Crystal record: RbNaTeBr6 (P312)

The starting structure is a calculated one from the Alexandria database (agm005095384).

How was it computed?
r2SCAN: meta-GGA DFT (our DFT code), gave the structure
HSE06: hybrid DFT (VASP), at the r2SCAN geometry
PBEsol: plane-wave DFT (VASP), relaxed for itself

Computing times, on virtual CPUs of a shared AMD EPYC server
Method | k-points | One run
r2SCAN (our DFT code) | 4×4×3 | 37 s on 1 CPU
PBEsol (VASP) | 4×4×3 | not given
rSCAN (GPAW) | 4×4×3 | not given
DD-RSH-CAM (VASP) | 2×2×2 | not given
HSE06 (VASP) | 2×2×2 | not given
One run is the wall time to compute the 9-atom cell from scratch, at fixed geometry with those k-points, plus any analysis of its bands, orbitals and charges, which differs between methods. One run of DD-RSH-CAM (VASP) leaves out the run for its permittivity. Semilocal runs correct the energies, forces and stresses of HSE06 (VASP) for a coarse k-mesh, and a single run's time leaves them out.

Spin-orbit coupling is left out of the properties listed below, though the crystal holds Te. The formation energy's elemental references include the Br2 molecule. The HSE06 k-mesh is coarse, which can put its gap about 0.05 eV off.

Where are the atoms?
The crystal is trigonal (P312). Its primitive cell in POSCAR format:
RbNaTeBr6
1.0
7.3918 0 0
-3.6959 6.4015 0
0 0 7.4261
Na Br Rb Te
1 6 1 1
Direct
0.3333 0.6667 0.5
0.3786 0.0227 0.714
0.9773 0.3559 0.714
0.6441 0.6214 0.714
0.9773 0.6214 0.286
0.6441 0.0227 0.286
0.3786 0.3559 0.286
0 0 0
0.6667 0.3333 0.5

What does the calculation predict?
Property | Method and value
Band gap (eV) | r2SCAN gives 2.90, HSE06 gives 3.35, PBEsol gives 2.68
Formation energy (eV/atom) | r2SCAN gives −1.199, PBEsol gives −1.095
Volume per atom (Å³) | r2SCAN gives 39.04, PBEsol gives 38.25
Bulk modulus (GPa) | PBEsol gives 9

In r2SCAN the gap is nearly direct; the valence edge is mainly Br p; the conduction edge is mainly Te p and Br p. The hybrid DD-RSH-CAM in the program VASP disagrees on the band gap, giving 4.52 eV. Local-orbital LDA in the program CP2K disagrees on the volume per atom, giving 34.77 Å³.

What is known of its stability?
At 0 K, r2SCAN finds a vibration that is very soft or unstable.